Crystal record: La3YPtCu3 (Pmm2)

This crystal was built from Y4PtCu3 (Pmm2) by replacing 75% of the Y by La in an ordered pattern.

We optimised the atoms and lattice with plane-wave r2SCAN, keeping the symmetry. For comparison we relaxed it with PBEsol and the machine-learned potential MACE-MPA-0.

Computing times, on virtual CPUs of a shared AMD EPYC server
Method | k-points | One run
r2SCAN | 10×9×4 | 3.1 min on 1 CPU
PBEsol | 10×9×4 | 94 s on 1 CPU
r2SCAN+rVV10 | 10×9×4 | 1.8 min on 1 CPU
MACE-MPA-0 | n/a | under 1 s on 1 CPU
One run is the wall time to compute the 8-atom cell from scratch, at fixed geometry with those k-points, plus any analysis of its bands, orbitals and charges, which differs between methods.

The density of states is a broadened average over interpolated bands, and can be 20% or more from the value at the Fermi level itself.

The crystal is orthorhombic (Pmm2). Its primitive cell in extended XYZ format, in Å:
8
Lattice="3.8909 0 0 0 4.5591 0 0 0 10.9726" pbc="T T T"
Cu 0 2.28 6.326
Cu 1.945 0 2.218
Cu 1.945 2.28 0.731
La 0 0 10.9
La 0 2.28 3.036
La 1.945 0 5.628
Y 1.945 2.28 8.521
Pt 0 0 7.925

Property | Method and value
Formation energy (eV/atom) | r2SCAN gives −0.457, PBEsol gives −0.398, MACE-MPA-0 gives −0.449
Volume per atom (Å³) | r2SCAN gives 24.33, PBEsol gives 23.24, MACE-MPA-0 gives 24.65
Bulk modulus (GPa) | r2SCAN gives 59, PBEsol gives 61, MACE-MPA-0 gives 50
Density of states within 0.4 eV of E_F (states/eV per atom) | r2SCAN gives 0.82, PBEsol gives 0.89
Shear modulus (GPa) | r2SCAN gives 13, PBEsol gives 17, MACE-MPA-0 gives 15
Debye temperature from elasticity (K) | r2SCAN gives 153, PBEsol gives 170, MACE-MPA-0 gives 160

It has no band gap in r2SCAN.

At 0 K, PBEsol finds no imaginary vibration at the zone centre. Its r2SCAN energy of mixing from Y4PtCu3 and La4PtCu3 in the Pmm2 structure is +8 meV/atom.